Crystal record: PbCdSTe (Pmmn)

This crystal was built from PbSnSTe (Pmmn; itself made from PbTe by substitution) by replacing Sn by Cd.

PBE: plane-wave DFT (VASP), gave the structure
B3LYP: hybrid DFT (PySCF), at the PBE geometry
PET-OMAD-S: machine-learned potential, relaxed for itself
r2SCAN: meta-GGA DFT (VASP), at the PBE geometry

Computing times, on virtual CPUs of a shared server
Method | k-points | One run
PBE (VASP) | 6×4×3 | not given
r2SCAN (VASP) | 6×4×3 | not given
B3LYP (PySCF) | 3×2×2 | 39 min on 1 CPU
PET-OMAD-S | n/a | under 1 s on 1 CPU
One run is the wall time to compute the 8-atom cell from scratch, at fixed geometry with those k-points, plus any analysis of its bands, orbitals and charges, which differs between methods.

The B3LYP k-mesh misses a band edge, which was reached by a step of 0.56 eV along the PBE bands. Spin-orbit coupling is left out of the properties listed below, though the crystal holds Pb and Te. The formation energy's elemental references include the S8 molecule.

{"space_group": "Pmmn (No. 59, origin choice 1)", "abc_angstrom": [4.286, 6.025, 8.617], "angles": [90, 90, 90], "sites": [["S", "2a", 0, 0, 0.1388], ["Cd", "2b", 0.5, 0, 0.3416], ["Te", "2a", 0, 0, 0.6085], ["Pb", "2b", 0, 0.5, 0.1184]]}

Cd has 2 S at 2.77 and 4 Te at 3.04 to 3.14 Å.

At 0 K, PET-OMAD-S finds no imaginary vibration in a supercell of 32 atoms.

Band gap (eV): PBE gives 0.10, B3LYP gives 0.94, r2SCAN gives 0.36
Formation energy (eV/atom): PBE gives −0.395, PET-OMAD-S gives −0.405
Volume per atom (Å³): PBE gives 27.82, PET-OMAD-S gives 26.11
Bulk modulus (GPa): PET-OMAD-S gives 54